Relaxed structures: MgZn2O3

In MgZn2O3, a fraction x of the Zn atoms was replaced by Cd. Every composition used one cell of 12 atoms with 4 of these sites, and the atoms and the lattice relaxed.

MgZn2O3 (P3m1), relaxed in r2SCAN+D3(BJ):
{"group": "P3m1", "cell": {"a": 3.214, "c": 7.836}, "sites": [["Mg", "1a", 0, 0, 0.6692], ["O", "1a", 0, 0, 0.4185], ["O", "1b", "1/3", "2/3", 0.7478], ["O", "1c", "2/3", "1/3", 0.0826], ["Zn", "1b", "1/3", "2/3", 0.9987], ["Zn", "1c", "2/3", "1/3", 0.3331]]}

Mg2Zn3CdO6 (Cm), relaxed in r2SCAN:
{"group": "Cm", "cell": {"a": 17.068, "b": 3.268, "c": 5.696, "beta": 109.4}, "sites": [["Cd", "2a", 0.0017, 0, 0.0046], ["Mg", "2a", 0.1681, 0, 0.8314], ["Mg", "2a", 0.1688, 0.5, 0.3374], ["O", "2a", 0.1257, 0.5, 0.6243], ["O", "2a", 0.1367, 0, 0.1351], ["O", "2a", 0.2899, 0.5, 0.4583], ["O", "2a", 0.2919, 0, 0.9578], ["O", "2a", 0.4501, 0, 0.7582], ["O", "2a", 0.4545, 0.5, 0.3116], ["Zn", "2a", 0.0011, 0.5, 0.5003], ["Zn", "2a", 0.3298, 0, 0.6603], ["Zn", "2a", 0.3318, 0.5, 0.1707]]}

Mg2Zn3CdO6 (Cm), relaxed in PBEsol:
{"group": "Cm", "cell": {"a": 17.036, "b": 3.269, "c": 5.697, "beta": 109.44}, "sites": [["Cd", "2a", 0.0016, 0, 0.005], ["Mg", "2a", 0.1678, 0, 0.831], ["Mg", "2a", 0.1684, 0.5, 0.3371], ["O", "2a", 0.1255, 0.5, 0.6241], ["O", "2a", 0.1364, 0, 0.1347], ["O", "2a", 0.2903, 0.5, 0.4585], ["O", "2a", 0.2922, 0, 0.9581], ["O", "2a", 0.4504, 0, 0.759], ["O", "2a", 0.4545, 0.5, 0.3116], ["Zn", "2a", 0.0012, 0.5, 0.5003], ["Zn", "2a", 0.3299, 0, 0.6605], ["Zn", "2a", 0.3317, 0.5, 0.1703]]}

MgZnCdO3 (Cm), relaxed in r2SCAN:
{"group": "Cm", "cell": {"a": 17.376, "b": 3.316, "c": 5.805, "beta": 109.03}, "sites": [["Cd", "2a", 0.0023, 0, 0.9918], ["Cd", "2a", 0.3348, 0.5, 0.1768], ["Mg", "2a", 0.1655, 0, 0.8296], ["Mg", "2a", 0.1664, 0.5, 0.3412], ["O", "2a", 0.1255, 0.5, 0.63], ["O", "2a", 0.136, 0, 0.1363], ["O", "2a", 0.2847, 0, 0.9302], ["O", "2a", 0.2856, 0.5, 0.4767], ["O", "2a", 0.4482, 0, 0.7514], ["O", "2a", 0.4678, 0.5, 0.3196], ["Zn", "2a", 0.005, 0.5, 0.5073], ["Zn", "2a", 0.3283, 0, 0.6592]]}

MgZnCdO3 (Cm), relaxed in PBEsol:
{"group": "Cm", "cell": {"a": 17.323, "b": 3.315, "c": 5.808, "beta": 109.04}, "sites": [["Cd", "2a", 0.1657, 0, 0.8249], ["Cd", "2a", 0.4977, 0.5, 0.006], ["Mg", "2a", 0.3338, 0, 0.6595], ["Mg", "2a", 0.3349, 0.5, 0.1712], ["O", "2a", 0.0328, 0, 0.6801], ["O", "2a", 0.0511, 0.5, 0.246], ["O", "2a", 0.2138, 0, 0.5234], ["O", "2a", 0.215, 0.5, 0.0705], ["O", "2a", 0.3641, 0.5, 0.864], ["O", "2a", 0.3747, 0, 0.3709], ["Zn", "2a", 0.1712, 0.5, 0.3411], ["Zn", "2a", 0.4953, 0, 0.4924]]}

MgZnCdO3 (Cm), relaxed in r2SCAN+D3(BJ):
{"group": "Cm", "cell": {"a": 17.32, "b": 3.303, "c": 5.784, "beta": 109.01}, "sites": [["Cd", "2a", 0.1649, 0, 0.8221], ["Cd", "2a", 0.4977, 0.5, 0.0092], ["Mg", "2a", 0.3338, 0, 0.6589], ["Mg", "2a", 0.3344, 0.5, 0.1699], ["O", "2a", 0.032, 0, 0.6808], ["O", "2a", 0.0521, 0.5, 0.25], ["O", "2a", 0.2147, 0, 0.5233], ["O", "2a", 0.2153, 0.5, 0.0691], ["O", "2a", 0.3641, 0.5, 0.8637], ["O", "2a", 0.3743, 0, 0.3694], ["Zn", "2a", 0.172, 0.5, 0.3407], ["Zn", "2a", 0.4947, 0, 0.4928]]}

Mg2ZnCd3O6 (Cm), relaxed in r2SCAN:
{"group": "Cm", "cell": {"a": 17.897, "b": 3.367, "c": 5.87, "beta": 109.1}, "sites": [["Cd", "2a", 0.0045, 0, 0.0149], ["Cd", "2a", 0.0063, 0.5, 0.4958], ["Cd", "2a", 0.331, 0.5, 0.4941], ["Mg", "2a", 0.1691, 0, 0.5055], ["Mg", "2a", 0.1698, 0.5, 0.9995], ["O", "2a", 0.1352, 0.5, 0.6342], ["O", "2a", 0.1361, 0, 0.1382], ["O", "2a", 0.2837, 0, 0.6389], ["O", "2a", 0.2864, 0.5, 0.0981], ["O", "2a", 0.443, 0, 0.11], ["O", "2a", 0.4584, 0.5, 0.6285], ["Zn", "2a", 0.3266, 0, 0.9923]]}

Mg2ZnCd3O6 (Cm), relaxed in PBEsol:
{"group": "Cm", "cell": {"a": 17.832, "b": 3.366, "c": 5.869, "beta": 109.2}, "sites": [["Cd", "2a", 0.0046, 0, 0.0146], ["Cd", "2a", 0.006, 0.5, 0.4959], ["Cd", "2a", 0.3306, 0.5, 0.4937], ["Mg", "2a", 0.1685, 0, 0.5047], ["Mg", "2a", 0.1694, 0.5, 0.9991], ["O", "2a", 0.135, 0.5, 0.6342], ["O", "2a", 0.136, 0, 0.1379], ["O", "2a", 0.2841, 0, 0.6397], ["O", "2a", 0.287, 0.5, 0.0987], ["O", "2a", 0.4436, 0, 0.1103], ["O", "2a", 0.4582, 0.5, 0.6284], ["Zn", "2a", 0.3269, 0, 0.993]]}

MgCd2O3 (Cm), relaxed in r2SCAN:
{"group": "Cm", "cell": {"a": 5.946, "b": 3.433, "c": 8.667, "beta": 90.01}, "sites": [["Cd", "2a", 0.3334, 0, 0.6612], ["Cd", "2a", 0.5, 0.5, 0.0155], ["Mg", "2a", 0.1667, 0.5, 0.3339], ["O", "2a", 0.1667, 0.5, 0.5582], ["O", "2a", 0.3333, 0, 0.9123], ["O", "2a", 0.5, 0.5, 0.269]]}

MgCd2O3 (started in Cm), relaxed in PBEsol:
{"group": "P3m1", "cell": {"a": 3.431, "c": 8.622}, "sites": [["Cd", "1a", 0, 0, 0.6612], ["Cd", "1b", "1/3", "2/3", 0.0151], ["Mg", "1c", "2/3", "1/3", 0.3329], ["O", "1a", 0, 0, 0.9127], ["O", "1b", "1/3", "2/3", 0.2688], ["O", "1c", "2/3", "1/3", 0.5593]]}
